Relaxed structures: Ge2SbGaTe5

In Ge2SbGaTe5, every Te atom was replaced by S or Se. Each began in the structure of Ge2SbGaTe5, and the atoms and the lattice relaxed within its symmetry.

Ge2SbGaSe5 (P3m1), unstable to distortion according to a learned potential, relaxed in rev-vdW-DF2 (VASP):
{"group": "P3m1", "cell": {"a": 3.937, "c": 15.779}, "sites": [["Ga", "1a", 0, 0, 0.3219], ["Ge", "1b", "1/3", "2/3", 0.9013], ["Ge", "1c", "2/3", "1/3", 0.1104], ["Sb", "1a", 0, 0, 0.6748], ["Se", "1a", 0, 0, 0.0074], ["Se", "1b", "1/3", "2/3", 0.2124], ["Se", "1b", "1/3", "2/3", 0.5731], ["Se", "1c", "2/3", "1/3", 0.3982], ["Se", "1c", "2/3", "1/3", 0.8004]]}
